Relaxed structures: Zr3Ti3CoSe2

In Zr3Ti3CoSe2, every Co atom was replaced by Mg or Cu. Each began in the structure of Zr3Ti3CoSe2, and the atoms and the lattice relaxed within its symmetry.

Zr3Ti3CoSe2 (P-62m), relaxed in rev-vdW-DF2 (VASP):
{"group": "P-62m", "cell": {"a": 7.15, "c": 3.483}, "sites": [["Co", "1a", 0, 0, 0], ["Se", "2d", "1/3", "2/3", 0.5], ["Ti", "3g", 0, 0.239, 0.5], ["Zr", "3f", 0, 0.5885, 0]]}

Zr3Ti3CoSe2 (P-62m), relaxed in vdW-DF2 (VASP):
{"group": "P-62m", "cell": {"a": 7.367, "c": 3.579}, "sites": [["Co", "1a", 0, 0, 0], ["Se", "2d", "1/3", "2/3", 0.5], ["Ti", "3g", 0, 0.2361, 0.5], ["Zr", "3f", 0, 0.5912, 0]]}

Zr3Ti3MgSe2 (P-62m), relaxed in PBEsol (our DFT code):
{"group": "P-62m", "cell": {"a": 7.021, "c": 3.772}, "sites": [["Mg", "1a", 0, 0, 0], ["Se", "2d", "1/3", "2/3", 0.5], ["Ti", "3g", 0, 0.2553, 0.5], ["Zr", "3f", 0, 0.5765, 0]]}

Zr3Ti3MgSe2 (P-62m), relaxed in rev-vdW-DF2 (VASP):
{"group": "P-62m", "cell": {"a": 7.058, "c": 3.812}, "sites": [["Mg", "1a", 0, 0, 0], ["Se", "2d", "1/3", "2/3", 0.5], ["Ti", "3g", 0, 0.2532, 0.5], ["Zr", "3f", 0, 0.5774, 0]]}

Zr3Ti3MgSe2 (P-62m), relaxed in r2SCAN+rVV10 (our DFT code):
{"group": "P-62m", "cell": {"a": 7.053, "c": 3.817}, "sites": [["Mg", "1a", 0, 0, 0], ["Se", "2d", "1/3", "2/3", 0.5], ["Ti", "3g", 0, 0.2524, 0.5], ["Zr", "3f", 0, 0.5781, 0]]}

Zr3Ti3CuSe2 (P-62m), relaxed in PBEsol (our DFT code):
{"group": "P-62m", "cell": {"a": 6.981, "c": 3.629}, "sites": [["Cu", "1a", 0, 0, 0], ["Se", "2d", "1/3", "2/3", 0.5], ["Ti", "3g", 0, 0.2436, 0.5], ["Zr", "3f", 0, 0.5866, 0]]}

Zr3Ti3CuSe2 (P-62m), relaxed in rev-vdW-DF2 (VASP):
{"group": "P-62m", "cell": {"a": 7.029, "c": 3.661}, "sites": [["Cu", "1a", 0, 0, 0], ["Se", "2d", "1/3", "2/3", 0.5], ["Ti", "3g", 0, 0.2429, 0.5], ["Zr", "3f", 0, 0.5872, 0]]}

Zr3Ti3CuSe2 (P-62m), relaxed in vdW-DF2 (VASP):
{"group": "P-62m", "cell": {"a": 7.229, "c": 3.777}, "sites": [["Cu", "1a", 0, 0, 0], ["Se", "2d", "1/3", "2/3", 0.5], ["Ti", "3g", 0, 0.2397, 0.5], ["Zr", "3f", 0, 0.5904, 0]]}

Zr3Ti3CuSe2 (P-62m), relaxed in r2SCAN+rVV10 (our DFT code):
{"group": "P-62m", "cell": {"a": 7.018, "c": 3.665}, "sites": [["Cu", "1a", 0, 0, 0], ["Se", "2d", "1/3", "2/3", 0.5], ["Ti", "3g", 0, 0.242, 0.5], ["Zr", "3f", 0, 0.5874, 0]]}
